Relaxed structures: MoNi

Films of MoNi with (101) faces were cut to different thicknesses. Each has the bulk's composition, and bare surfaces. Indices refer to the conventional cell of the ordered crystal (P4/mmm). On the cubic axes of the simpler crystal in which Ni and Mo aren't told apart, (101) is of the type {111}. The in-plane lattice was held at the bulk's, and all atoms relaxed.

The (101) surface of MoNi (P4/mmm), 6.4 Å film, relaxed in PBEsol (VASP):
6
Lattice="4.5611 0 0 0 2.6093 0 0 0 17.2797" pbc="T T F"
Mo 3.147 0 6.565
Ni 0.853 1.305 6.556
Mo 1.585 0 8.64
Ni 3.865 1.305 8.64
Mo 0.023 0 10.714
Ni 2.317 1.305 10.724

The (101) surface of MoNi (P4/mmm), 8.6 Å film, relaxed in PBEsol (VASP):
8
Lattice="4.5611 0 0 0 2.6093 0 0 0 19.4196" pbc="T T F"
Mo 3.128 0 6.572
Ni 0.839 1.305 6.558
Mo 1.609 0 8.596
Ni 3.868 1.305 8.656
Mo 0.072 0 10.824
Ni 2.375 1.305 10.764
Mo 3.115 0 12.848
Ni 0.843 1.305 12.862

The (101) surface of MoNi (P4/mmm), 10.7 Å film, relaxed in PBEsol (VASP):
10
Lattice="4.5611 0 0 0 2.6093 0 0 0 21.5594" pbc="T T F"
Ni 0.845 1.305 6.547
Mo 3.139 0 6.572
Mo 1.588 0 8.603
Ni 3.84 1.305 8.662
Mo 0.097 0 10.78
Ni 2.377 1.305 10.78
Ni 0.915 1.305 12.897
Mo 3.167 0 12.957
Mo 1.615 0 14.987
Ni 3.91 1.305 15.013

The (101) surface of MoNi (P4/mmm), 12.8 Å film, relaxed in PBEsol (VASP):
12
Lattice="4.5611 0 0 0 2.6093 0 0 0 23.6993" pbc="T T F"
Mo 3.14 0 6.572
Ni 0.849 1.305 6.553
Mo 1.606 0 8.591
Ni 3.856 1.305 8.667
Mo 0.09 0 10.798
Ni 2.361 1.305 10.778
Mo 3.176 0 12.901
Ni 0.906 1.305 12.922
Ni 3.972 1.305 15.032
Mo 1.661 0 15.108
Mo 0.127 0 17.128
Ni 2.418 1.305 17.146
